Crystal record: Pt2NiCuAl4 (Amm2)

The starting structure is that of NiAl (Pm-3m), with 1/2 of the Ni replaced by Pt and 1/4 of the Ni replaced by Cu in one ordered arrangement.

Method
PBE: plane-wave DFT, gave the structure

Computing times, on virtual CPUs of a shared Intel Xeon (Granite Rapids) server
Method | k-points | One run
PBE | 12×7×7 | 2.9 min on 2 CPUs
r2SCAN | 12×7×7 | 3.6 min on 1 CPU
One run is the wall time to compute the 8-atom cell from scratch, at fixed geometry with those k-points, plus any analysis of its bands, orbitals and charges, which differs between methods.

The density of states is a broadened average over interpolated bands, and can be 20% or more from the value at the Fermi level itself. The properties listed below are for a state with no moment on Ni. The k-mesh alone can make changes of about 3% in the density of states, so its trend here is hardly resolved.

Properties
Property | PBE
Formation energy (eV/atom) | −0.698
Volume per atom (Å³) | 13.76
Density of states at E_F (states/eV per atom) | 0.29

It has no band gap in PBE. The machine-learned potential SevenNet-l3i5 has no result, as it relaxes the parent to another structure. The force field EAM has no result, as it relaxes the parent to another structure.

Structure
The crystal is orthorhombic (Amm2). Its primitive cell in extended XYZ format, in Å:
8
Lattice="0 0.0008 3.0872 5.965 -2.9893 0.0008 5.965 2.9893 -0.0008" pbc="T T T"
Al 4.512 -1.44 1.544
Al 4.512 1.441 1.543
Al 7.423 -1.392 1.544
Al 7.423 1.393 1.543
Ni 5.947 0 0
Cu 8.999 0 0
Pt 11.912 0 0
Pt 2.956 0 0